Relaxed structures: CrFeNi2P2

In CrFeNi2P2, every Ni atom was replaced by Co, Pd or Pt. Each began in the structure of CrFeNi2P2, and the atoms and the lattice relaxed within its symmetry.

CrFePd2P2 (P-62m), held on the lattice of CrFeNi2P2, spin-polarized, relaxed in PBE (Quantum ESPRESSO):
{"group": "P-62m", "cell": {"a": 5.825, "c": 6.916}, "sites": [["Cr", "3g", 0, 0.5983, 0.5], ["Fe", "3f", 0, 0.6008, 0], ["P", "1a", 0, 0, 0], ["P", "1b", 0, 0, 0.5], ["P", "4h", "1/3", "2/3", 0.2444], ["Pd", "6i", 0, 0.2632, 0.2466]]}
